Magnetic moments of V13MnCo12 (R-3m)

The starting structure is that of MoCo (R-3m), with the Co on one of its sites replaced by Mn, and Mo replaced by V.

VASP relaxed the atoms and the lattice in PBE, with PBE PAW potentials (V_pv, Mn_pv, Co), a 520 eV cutoff, Gaussian smearing of 0.1 eV and 6×6×6 k-points along the computed cell's own vectors. The spins are collinear and spin–orbit coupling is left out, so no moment has an orbital part. An atom's moment is the part within a sphere round it, so the atoms' moments needn't add up to the cell's.

Computing times, on virtual CPUs of a shared Intel Xeon server
Method | k-points | Work | Runs | Total CPU time
PBE (VASP) | 6×6×6 | 1 cell of 26 atoms, relaxed | 3 | 10 h
A total includes any relaxation, mostly from another method's geometry, and further runs for band edges, spin states, other properties or references, whose cells and meshes can differ.

The PBE formation energy is against the pure elements, each relaxed by the same method, and has no fitted corrections. In a test on known compounds, such values lay typically 0.05 eV per atom from measured enthalpies, and over 0.18 in one case of ten. It doesn't show whether the crystal is stable against other compounds.

The crystal is trigonal (R-3m). Its 26-atom cell in fractional coordinates:
a, b, c = 4.68, 4.68, 16.454 Å; α, β, γ = 90°, 98.18°, 120°
V 0.35 0.675 0.0249
V 0.3508 0.1754 0.5262
V 0.6492 0.8246 0.4738
V 0.65 0.325 0.9751
V 0.4534 0.7267 0.1801
V 0.4533 0.2267 0.68
V 0.5467 0.7733 0.32
V 0.5466 0.2733 0.8199
V 0.1657 0.0829 0.2486
V 0.1657 0.5829 0.7486
V 0.8343 0.4171 0.2514
V 0.8343 0.9171 0.7514
V 0 0.5 0.5
Mn 0 0 0
Co 0.0919 0.2913 0.3832
Co 0.0922 0.7927 0.8849
Co 0.5826 0.2913 0.3832
Co 0.5854 0.7927 0.8849
Co 0.0919 0.8006 0.3832
Co 0.0922 0.2996 0.8849
Co 0.9078 0.2073 0.1151
Co 0.9081 0.7087 0.6168
Co 0.4146 0.2073 0.1151
Co 0.4174 0.7087 0.6168
Co 0.9078 0.7004 0.1151
Co 0.9081 0.1994 0.6168

Spin moments in μB, in the same order of atoms:
PBE: 0.00 0.00 0.00 0.00 0.00 0.00 0.00 0.00 0.00 0.00 0.00 0.00 0.00 0.00 0.00 0.00 0.00 0.00 0.00 0.00 0.00 0.00 0.00 0.00 0.00 0.00

Property | Method and value
Net spin moment of the 26-atom cell | PBE gives 0.00 μB
Formation energy | PBE gives −0.167 eV/atom
Volume | PBE gives 11.84 Å³ per atom

In PBE the state given has no atom with a moment of 0.1 μB or more, and no gap or one of under 0.1 eV. Its spins started with sizes of 2.5 μB on V, 4 μB on Mn and 2.5 μB on Co. The crystal was relaxed from a start with parallel spins. No antiparallel start was tried, and one might keep its moments. The relaxation kept the symmetry of the atoms and their starting spins. Any distortions of under 0.02 Å were then averaged out.